Crystal record: Ba2FeHg2F10 (C2/m)

The starting structure is that of Ba2Mg2MnF10 (C2/m), with Mn replaced by Fe, and Mg replaced by Hg.

VASP relaxed the atoms and the lattice in PBE+U, with PBE PAW potentials (F, Fe_pv, Ba_sv_GW, Hg), a 520 eV cutoff, Gaussian smearing of 0.05 eV, U = 5.3 eV on Fe d and 4×4×3 k-points along the computed cell's own vectors. r2SCAN was run once at that geometry, with no U, from the same starting spins. The spins are collinear and spin–orbit coupling is left out, so no moment has an orbital part. An atom's moment is the part within a sphere round it, so the atoms' moments needn't add up to the cell's. In a test, such moments on V to Ni lay typically 0.2 to 0.4 μB from measured ordered moments. In a test, a search of spin orders like the one below ended with antiparallel spins for three in four known antiferromagnets, and with parallel ones for seven in eight ferromagnets.

Computing times, on virtual CPUs of a shared server
Method | k-points | Work | Runs | Total CPU time
PBE+U (VASP) | 4×4×3 | 1 cell of 30 atoms, relaxed | 4 | 21 h
r2SCAN (VASP) | 4×4×3 | 1 cell of 30 atoms, fixed geometry | 1 | 9.2 h
A total includes any relaxation, mostly from another method's geometry, and further runs for band edges, spin states, other properties or references, whose cells and meshes can differ.

A machine-learned potential finds that the relaxed structure, once disturbed, distorts and gains about 18 meV per atom or more. The atoms moved far, or the cell changed much in shape, as it relaxed. So its bonds may not be those of the starting structure. The PBE+U formation energy is against the pure elements, each relaxed by the same method but with no U on Fe. It includes the fitted corrections of Wang et al. (2021) that the Materials Project uses: −0.462 eV for each F and −2.256 eV for each Fe. In a test on known compounds, such values lay typically 0.05 eV per atom from measured enthalpies, and over 0.18 in one case of ten. It doesn't show whether the crystal is stable against other compounds.

Property | Method and value
Net spin moment of the 30-atom cell | PBE+U gives 8.00 μB, r2SCAN gives 8.34 μB
Formation energy | PBE+U gives −2.830 eV/atom
Volume | PBE+U gives 16.10 Å³ per atom

In PBE+U the state given has parallel spins, and a gap at the computed k-points. Its spins started with sizes of 5 μB on Fe. The crystal was first relaxed from a start with parallel spins, and one other pattern of signs was then tried at that geometry. The first state is the one given. The other had antiparallel spins that cancel, and lay within 1 meV per atom of Fe of it, above or below. So small a difference leaves the true order open. The relaxation kept the symmetry of the atoms and their starting spins. Any distortions of under 0.02 Å were then averaged out.

The crystal is monoclinic, C2/m (No. 12), with a = 19.575 Å, b = 6.946 Å, c = 7.470 Å, β = 108.0°. These and the sites are of the conventional cell, and the computed one has 30 atoms.

Element | Site | Position | Spin moment in PBE+U (μB) | Spin moment in r2SCAN (μB)
F | 8j | 0.1130, 0.3052, 0.0032 | 0.00 | 0.00
F | 4i | 0.5204, 0, 0.2627 | 0.00 | 0.00
F | 4i | 0.0527, 0, 0.1780 | 0.02 | 0.05
F | 4e | 1/4, 1/4, 0 | 0.00 | 0.00
F | 4i | 0.1328, 0, 0.7414 | 0.02 | 0.05
F | 4h | 0, 0.1981, 1/2 | 0.03 | 0.07
F | 8j | 0.1535, 0.2283, 0.4630 | 0.02 | 0.04
F | 4i | 0.2557, 0, 0.3327 | 0.00 | 0.00
Fe | 4i | 0.0788, 0, 0.4619 | 3.78 | 3.84
Ba | 4i | 0.2694, 0, 0.6965 | 0.00 | 0.00
Ba | 4i | 0.3945, 0, 0.3452 | 0.00 | 0.00
Hg | 4g | 0, 0.2790, 0 | 0.00 | 0.00
Hg | 4i | 0.1712, 0, 0.0610 | 0.01 | 0.00